Relaxed structures: Ni3AgCu4

In Ni3AgCu4, one Ag atom in 4 was replaced by Cd or In. All runs used one cell of 32 atoms, in which the atoms and the lattice relaxed.

Cd substituting for Ag in Ni3AgCu4 (Pmm2), 1 in 4, spin-polarized, relaxed in r2SCAN:
{"group": "Fmm2", "cell": {"a": 10.332, "b": 14.235, "c": 10.303}, "sites": [["Ag", "4a", 0, 0, 0.7505], ["Ag", "8d", 0.2492, 0, 0.7488], ["Cd", "4a", 0, 0, 0.2519], ["Cu", "4a", 0, 0, 0.5003], ["Cu", "4a", 0, 0, 0.9968], ["Cu", "8b", 0.25, 0.25, 0.4998], ["Cu", "8c", 0, 0.2498, 0.4999], ["Cu", "8d", 0.2499, 0, 0.9966], ["Cu", "16e", 0.1247, 0.1327, 0.6219], ["Cu", "16e", 0.1256, 0.1328, 0.1207], ["Ni", "8b", 0.25, 0.25, 0.2549], ["Ni", "8c", 0, 0.2495, 0.2552], ["Ni", "16e", 0.1248, 0.1335, 0.877], ["Ni", "16e", 0.1258, 0.1333, 0.3779]]}

Cd substituting for Ag in Ni3AgCu4 (Pmm2), 1 in 4, spin-polarized, relaxed in PBEsol:
{"group": "Fmm2", "cell": {"a": 10.274, "b": 14.207, "c": 10.231}, "sites": [["Ag", "4a", 0, 0, 0.7506], ["Ag", "8d", 0.2492, 0, 0.7491], ["Cd", "4a", 0, 0, 0.2519], ["Cu", "4a", 0, 0, 0.5005], ["Cu", "4a", 0, 0, 0.9971], ["Cu", "8b", 0.25, 0.25, 0.4992], ["Cu", "8c", 0, 0.2499, 0.4992], ["Cu", "8d", 0.2499, 0, 0.9971], ["Cu", "16e", 0.1247, 0.1323, 0.6224], ["Cu", "16e", 0.1256, 0.1325, 0.1213], ["Ni", "8b", 0.25, 0.25, 0.2536], ["Ni", "8c", 0, 0.2495, 0.2538], ["Ni", "16e", 0.1248, 0.1326, 0.8772], ["Ni", "16e", 0.1258, 0.1326, 0.378]]}

In substituting for Ag in Ni3AgCu4 (Pmm2), 1 in 4, spin-polarized, relaxed in r2SCAN:
{"group": "Fmm2", "cell": {"a": 10.358, "b": 14.211, "c": 10.319}, "sites": [["Ag", "4a", 0, 0, 0.7523], ["Ag", "8d", 0.2483, 0, 0.7477], ["Cu", "4a", 0, 0, 0.5033], ["Cu", "4a", 0, 0, 0.9982], ["Cu", "8b", 0.25, 0.25, 0.4996], ["Cu", "8c", 0, 0.2497, 0.4995], ["Cu", "8d", 0.2499, 0, 0.9958], ["Cu", "16e", 0.1245, 0.1329, 0.6219], ["Cu", "16e", 0.1255, 0.1328, 0.1204], ["In", "4a", 0, 0, 0.2553], ["Ni", "8b", 0.25, 0.25, 0.2545], ["Ni", "8c", 0, 0.2497, 0.255], ["Ni", "16e", 0.1248, 0.1339, 0.8768], ["Ni", "16e", 0.1259, 0.133, 0.3776]]}

In substituting for Ag in Ni3AgCu4 (Pmm2), 1 in 4, spin-polarized, relaxed in PBEsol:
{"group": "Fmm2", "cell": {"a": 10.304, "b": 14.163, "c": 10.262}, "sites": [["Ag", "4a", 0, 0, 0.7522], ["Ag", "8d", 0.2484, 0, 0.7481], ["Cu", "4a", 0, 0, 0.5035], ["Cu", "4a", 0, 0, 0.9983], ["Cu", "8b", 0.25, 0.25, 0.499], ["Cu", "8c", 0, 0.2497, 0.4988], ["Cu", "8d", 0.2498, 0, 0.9964], ["Cu", "16e", 0.1245, 0.1326, 0.6224], ["Cu", "16e", 0.1256, 0.1326, 0.1208], ["In", "4a", 0, 0, 0.2552], ["Ni", "8b", 0.25, 0.25, 0.2533], ["Ni", "8c", 0, 0.2495, 0.2536], ["Ni", "16e", 0.1247, 0.133, 0.8771], ["Ni", "16e", 0.126, 0.1324, 0.3778]]}
